Relaxed structures: FeP

In FeP, every Fe atom was replaced by Mn, Co or W. Each began in the structure of FeP, and the atoms and the lattice relaxed within its symmetry.

WP (Pnma), relaxed in PBEsol (VASP):
{"group": "Pnma", "cell": {"a": 5.691, "b": 3.228, "c": 6.226}, "sites": [["P", "4c", 0.1819, 0.25, 0.4351], ["W", "4c", 0.0133, 0.25, 0.8117]]}

WP (Pnma), held on the lattice of FeP, relaxed in PBEsol (VASP):
{"group": "Pnma", "cell": {"a": 5.103, "b": 3.008, "c": 5.716}, "sites": [["P", "4c", 0.1623, 0.25, 0.4377], ["W", "4c", 0.0156, 0.25, 0.816]]}
